Relaxed structures: MgZnO2

The outermost plane of Zn on both faces of a (110) film of MgZnO2 was replaced by Be, Ge or Hg. The film has 16 atoms in its cell. They relaxed, at the in-plane lattice that an earlier step gave it.

A (110) film of MgZnO2, about 8 Å thick ({100} on the underlying cubic axes), with Be for the outermost Zn, relaxed in PBEsol (VASP):
16
Lattice="4.2384 0 0 0 4.2481 0 0 0 19.4888" pbc="T T F"
O 0 0 6.612
Mg 2.119 0 6.593
O 2.119 2.124 6.66
Be 0 2.124 6.925
O 0 2.124 8.548
Zn 0 0 8.633
Mg 2.119 2.124 8.682
O 2.119 0 8.756
O 2.119 2.124 10.733
Mg 2.119 0 10.806
O 0 0 10.94
Zn 0 2.124 10.856
Be 0 0 12.564
O 2.119 0 12.829
O 0 2.124 12.876
Mg 2.119 2.124 12.895
